Relaxed structures from a DFT study of InGaZnO4 (R3m) with Hf on 25% of the Zn sites (3.1×10²¹ cm⁻³); crystal with Ga and Zn in separate layers, periodic array of neutral dopants, at the undoped r2SCAN lattice

They can include metastable forms, forms that only their symmetry keeps from distorting, and reference structures, such as a clean host or a free molecule. Many lattices were held, and may come from another functional.

A doped cell (Ga4HfIn4Zn3O16), relaxed in r2SCAN on the undoped crystal's lattice:
{"group": "R3m", "cell": {"a": 6.621, "c": 25.765}, "sites": [["Ga", "3a", 0, 0, 0.5695], ["Ga", "9b", 0.1689, 0.3378, 0.8979], ["Hf", "3a", 0, 0, 0.998], ["In", "3a", 0, 0, 0.7803], ["In", "9b", 0.1697, 0.3395, 0.1184], ["O", "3a", 0, 0, 0.0744], ["O", "3a", 0, 0, 0.4949], ["O", "3a", 0, 0, 0.646], ["O", "3a", 0, 0, 0.9094], ["O", "9b", 0.0017, 0.5009, 0.491], ["O", "9b", 0.0048, 0.5024, 0.0762], ["O", "9b", 0.0049, 0.5024, 0.9059], ["O", "9b", 0.1672, 0.3343, 0.9818], ["Zn", "9b", 0.1693, 0.3385, 0.3343]]}
